Relaxed structures: Sn2S3Te

In Sn2S3Te, every Sn atom was replaced by Ge, Zr or Hf. Each began in the structure of Sn2S3Te, and the atoms and the lattice relaxed within its symmetry.

Ge2S3Te (P3m1), relaxed in PBE+D3(BJ) (VASP):
{"group": "P3m1", "cell": {"a": 3.43, "c": 12.414}, "sites": [["Ge", "1b", "1/3", "2/3", 0.3411], ["Ge", "1c", "2/3", "1/3", 0.8831], ["S", "1a", 0, 0, 0.9949], ["S", "1b", "1/3", "2/3", 0.7702], ["S", "1c", "2/3", "1/3", 0.2324], ["Te", "1a", 0, 0, 0.5283]]}

Zr2S3Te (P3m1), relaxed in PBE+D3(BJ) (VASP):
{"group": "P3m1", "cell": {"a": 3.683, "c": 12.103}, "sites": [["S", "1a", 0, 0, 0.0018], ["S", "1b", "1/3", "2/3", 0.7632], ["S", "1c", "2/3", "1/3", 0.238], ["Te", "1a", 0, 0, 0.5141], ["Zr", "1b", "1/3", "2/3", 0.35], ["Zr", "1c", "2/3", "1/3", 0.883]]}

Hf2S3Te (P3m1), relaxed in PBE+D3(BJ) (VASP) (doubtful):
{"group": "P3m1", "cell": {"a": 3.654, "c": 12.155}, "sites": [["Hf", "1b", "1/3", "2/3", 0.3507], ["Hf", "1c", "2/3", "1/3", 0.8828], ["S", "1a", 0, 0, 0.0003], ["S", "1b", "1/3", "2/3", 0.7646], ["S", "1c", "2/3", "1/3", 0.2395], ["Te", "1a", 0, 0, 0.5121]]}

Zr2S3Te (P3m1), held on the lattice of Sn2S3Te, relaxed in PBE+D3(BJ) (VASP):
{"group": "P3m1", "cell": {"a": 3.749, "c": 11.994}, "sites": [["S", "1a", 0, 0, 0.0003], ["S", "1b", "1/3", "2/3", 0.765], ["S", "1c", "2/3", "1/3", 0.2398], ["Te", "1a", 0, 0, 0.5122], ["Zr", "1b", "1/3", "2/3", 0.3494], ["Zr", "1c", "2/3", "1/3", 0.8832]]}
